Relaxed structures: Mn2FeZnC

A uniaxial stress strained Mn2FeZnC along [001]. Positive strain is tensile. The atoms and the rest of the lattice relaxed, so that the only stress is the imposed one.

Mn2FeZnC (P4/mmm), -0.8% uniaxial strain along [001], spin-polarized, relaxed in PBE (VASP):
{"group": "P4/mmm", "cell": {"a": 3.889, "c": 3.725}, "sites": [["C", "1d", 0.5, 0.5, 0.5], ["Fe", "1c", 0.5, 0.5, 0], ["Mn", "2e", 0, 0.5, 0.5], ["Zn", "1a", 0, 0, 0]]}

Mn2FeZnC (P4/mmm), +0.8% uniaxial strain along [001], spin-polarized, relaxed in PBE (VASP):
{"group": "P4/mmm", "cell": {"a": 3.87, "c": 3.785}, "sites": [["C", "1d", 0.5, 0.5, 0.5], ["Fe", "1c", 0.5, 0.5, 0], ["Mn", "2e", 0, 0.5, 0.5], ["Zn", "1a", 0, 0, 0]]}

Mn2FeZnC (P4/mmm), +1.6% uniaxial strain along [001], spin-polarized, relaxed in PBE (VASP):
{"group": "P4/mmm", "cell": {"a": 3.861, "c": 3.815}, "sites": [["C", "1d", 0.5, 0.5, 0.5], ["Fe", "1c", 0.5, 0.5, 0], ["Mn", "2e", 0, 0.5, 0.5], ["Zn", "1a", 0, 0, 0]]}

Mn2FeZnC (P4/mmm), +1.6% uniaxial strain along [001], other dimensions held, spin-polarized, relaxed in PBE (VASP):
{"group": "P4/mmm", "cell": {"a": 3.88, "c": 3.815}, "sites": [["C", "1d", 0.5, 0.5, 0.5], ["Fe", "1c", 0.5, 0.5, 0], ["Mn", "2e", 0, 0.5, 0.5], ["Zn", "1a", 0, 0, 0]]}
